Trigonal Ti3PtZn2 from first principles

This crystal was derived from Sc3PtZn2 (P-3m1) by replacing Sc by Ti.

r2SCAN: meta-GGA DFT, gave the structure
HSE06: hybrid DFT, relaxed for itself

Computing times, on virtual CPUs of a shared AMD EPYC server
Method | k-points | One run
r2SCAN | 9×9×6 | 41 s on 1 CPU
r2SCAN+D3(BJ)-ATM | 9×9×6 | 24 s on 1 CPU
HSE06 | 7×7×5 | 55 s on 2 CPUs
One run is the wall time to compute the 6-atom cell from scratch, at fixed geometry with those k-points, plus any analysis of its bands, orbitals and charges, which differs between methods.

A machine-learned potential finds that this structure, once disturbed, distorts and gains at least 46 meV per atom. The plasma energy is the unscreened one, from the bands' slopes on the Fermi surface, which was sampled on a fine grid of its own, and not on the k-mesh. It is not the plasmon's energy, which is shifted by transitions between bands. Among metals that have been measured, Drude fits to optical data mostly come within 10% of such values for simple and noble metals. They are up to about 40% lower for transition metals and their compounds, and lower still for strongly correlated ones. The mean over directions is a root mean square. Spin-orbit coupling can matter with Pt: in tests on metals with 5d elements, it lowered the plasma energy by 5% typically and 17% at most. The product ρλ of resistivity and mean free path follows from the Fermi surface alone, which was sampled on a fine grid of its own, and not on the k-mesh. It assumes one mean free path λ for all electrons, and gives neither ρ nor λ by itself. The smaller it is, the less resistivity a thin film's or wire's surfaces add. As a guide to real films it is rough: among metals that have been measured, fits to resistivity against thickness match it for some, and are larger for most, at times tenfold. The mean over directions is a harmonic one. Spin-orbit coupling can matter with Pt: in tests on W and Pt, it raised ρλ by 10 to 25%. HSE06 tends to make a metal's bands too wide and its moments too large, so a GGA is often nearer to measurement.

The crystal is trigonal (P-3m1). Its primitive cell in extended XYZ format, in Å:
6
Lattice="4.4513 0 0 -2.2257 3.855 0 0 0 5.3772" pbc="T T T"
Ti 0 0 0
Ti 0 2.57 1.712
Ti 2.226 1.285 3.666
Zn 0 2.57 4.432
Zn 2.226 1.285 0.945
Pt 0 0 2.689

Formation energy (eV/atom): r2SCAN gives −0.428, HSE06 gives −0.378
Volume per atom (Å³): r2SCAN gives 15.38, HSE06 gives 15.40
Drude plasma energy (mean over directions), in eV: r2SCAN gives 3.09
Resistivity times mean free path, ρλ (mean over directions), in 10⁻¹⁶ Ω m²: r2SCAN gives 12.3

It has no band gap in r2SCAN, and the states at the Fermi level are mainly Ti d. It has none in HSE06 either.

At 0 K, PBEsol in a DFT program finds almost no stiffness against one strain.